Crystal record: Hf2Nb2TiC5 (I4mm)

The starting structure is that of HfC (Fm-3m), with 2/5 of the Hf replaced by Nb and 1/5 of the Hf replaced by Ti in one ordered arrangement.

How was it computed?
PBEsol: plane-wave DFT (VASP), gave the structure
PET-OMat-S: machine-learned potential, relaxed for itself

Computing times, on virtual CPUs of a shared server
Method | k-points | One run
PBEsol (VASP) | 9×9×9 | 3.5 min on 1 CPU
SCAN (VASP) | 9×9×9 | 2.5 min on 4 CPUs
PET-OMat-S | n/a | under 1 s on 1 CPU
One run is the wall time to compute the 10-atom cell from scratch, at fixed geometry with those k-points, plus any analysis of its bands, orbitals and charges, which differs between methods.

The density of states is a broadened average over interpolated bands, and can be 20% or more from the value at the Fermi level itself. The formation energy's elemental references include diamond-cubic C. The k-mesh alone can make changes of about 3% in the density of states, so its trend here is hardly resolved.

What does the calculation predict?
Property | Method and value
Formation energy (eV/atom) | PBEsol gives −0.847, PET-OMat-S gives −0.791
Volume per atom (Å³) | PBEsol gives 11.28, PET-OMat-S gives 11.64
Bulk modulus (GPa) | PET-OMat-S gives 253
Density of states at E_F (states/eV per atom) | PBEsol gives 0.28

It has no band gap in PBEsol, and the states at the Fermi level are mainly Nb d and C p.

What is known of its stability?
At 0 K, PET-OMat-S finds no imaginary vibration in a supercell of 40 atoms.

Where are the atoms?
The crystal is tetragonal (I4mm). Its primitive cell in extended XYZ format, in Å:
10
Lattice="0 -3.1779 0 -3.1779 0 0 1.589 -1.589 -11.1721" pbc="T T T"
C -1.589 -1.589 -8.963
C 0 -3.178 -6.712
C -1.589 -1.589 -4.465
C 0 -3.178 -2.164
C -1.589 -1.589 -0.04
Ti 0 -3.178 -0.015
Nb -1.589 -1.589 -6.726
Nb -1.589 -1.589 -2.168
Hf 0 -3.178 -8.991
Hf 0 -3.178 -4.444